Relaxed structures: Ga2TeSe

Sheets with different numbers of (0001) layers were taken from layered Ga2TeSe, stacked as in the bulk. Each sheet stands free in vacuum, and its atoms and in-plane lattice relaxed.

A sheet of Ga2TeSe (P63mc), 1 layer, relaxed in LDA (GPAW):
4
Lattice="3.8665 0 0 -1.9333 3.3485 0 0 0 17.9049" pbc="T T F"
Te 1.933 1.116 6.533
Ga 0 2.232 7.862
Ga 0 2.232 10.27
Se 1.933 1.116 11.371

A sheet of Ga2TeSe (P63mc), 2 layers, relaxed in LDA (GPAW):
8
Lattice="3.8712 0 0 -1.9356 3.3526 0 0 0 26.1376" pbc="T T F"
Te 1.936 1.118 6.62
Ga 0 2.235 7.947
Ga 0 2.235 10.356
Se 1.936 1.118 11.46
Te 0 2.235 14.679
Ga 1.936 1.118 16.009
Ga 1.936 1.118 18.418
Se 0 2.235 19.515

A sheet of Ga2TeSe (P63mc), 3 layers, relaxed in LDA (GPAW):
12
Lattice="3.8732 0 0 -1.9366 3.3543 0 0 0 34.3702" pbc="T T F"
Te 1.937 1.118 6.711
Ga 0 2.236 8.037
Ga 0 2.236 10.446
Se 1.937 1.118 11.55
Te 0 2.236 14.766
Ga 1.937 1.118 16.095
Ga 1.937 1.118 18.506
Se 0 2.236 19.608
Te 1.937 1.118 22.82
Ga 0 2.236 24.149
Ga 0 2.236 26.559
Se 1.937 1.118 27.655
